LaYMnRh2 (Pmmn)

This crystal was derived from Y2MnRh2 (Immm) by making a 2 + 2 superlattice of Y and La (100) planes (on the ordered crystal's own axes).

How was it computed?
The geometry is from r2SCAN (VASP, 500 eV cutoff) under symmetry constraints. Values from PBEsol (VASP) and the machine-learned potential PET-OMat-S follow a separate relaxation.

Computing times, on virtual CPUs of a shared Intel Xeon server
Method | k-points | One run
r2SCAN (VASP) | 5×4×4 | not given
PBEsol (VASP) | 5×4×4 | not given
PET-OMat-S | n/a | under 1 s on 1 CPU
PBEsol+DMFT (w2dynamics) | 6×4×4 | 24 min on 16 CPUs
One run is the wall time to compute the 20-atom cell from scratch, at fixed geometry with those k-points, plus any analysis of its bands, orbitals and charges, which differs between methods. DMFT's k-points and times are for primitive cells, which can have fewer atoms, and one run covers its bands and all the iterations of its loop.

r2SCAN tends to overstate a metal's moments. The formation energy's elemental references include antiferromagnetic fcc Mn. The spins were started parallel, and another order may lie lower.

What does the calculation predict?
Property | r2SCAN | PBEsol | PET-OMat-S
Formation energy (eV/atom) | −0.672 | −0.470 | −0.537
Spin moment per atom (μB) | 0.86 | 0.73 | n/a
Volume per atom (Å³) | 21.35 | 20.21 | 21.24
Bulk modulus (GPa) | n/a | n/a | 80

It has no band gap in r2SCAN. Dynamical mean-field theory (PBEsol+DMFT in w2dynamics; U = 6 eV and J = 0.76 eV on Mn d; U = 4.5 eV and J = 0.67 eV on Rh d; no 4f states) describes the paramagnet at 600 K. Such results depend on U and J. The paramagnet is a bad metal, in which d electrons of Mn scatter too strongly to form quasiparticles, so it has no mass enhancement. It has unscreened d moments of up to 3.9 μB.

What is known of its stability?
At 0 K, PET-OMat-S finds no imaginary vibration in a supercell of 40 atoms.

Where are the atoms?
The crystal is orthorhombic (Pmmn). Its primitive cell in extended XYZ format, in Å:
20
Lattice="-5.9552 0 0 0 0 -8.4408 0 -8.4955 0" pbc="T T T"
Mn -2.978 -4.248 -0.034
Mn -2.978 -4.248 -4.183
Mn 0 0 -2.148
Mn 0 0 -6.297
La 0 -2.536 -0.025
La -2.978 -6.784 -6.306
La 0 -5.96 -0.025
La -2.978 -1.712 -6.306
Y 0 -2.549 -4.184
Y -2.978 -6.797 -2.147
Y 0 -5.947 -4.184
Y -2.978 -1.699 -2.147
Rh -1.54 0 -0.051
Rh -1.538 0 -4.188
Rh -4.516 -4.248 -2.143
Rh -4.517 -4.248 -6.28
Rh -4.415 0 -0.051
Rh -4.417 0 -4.188
Rh -1.439 -4.248 -2.143
Rh -1.438 -4.248 -6.28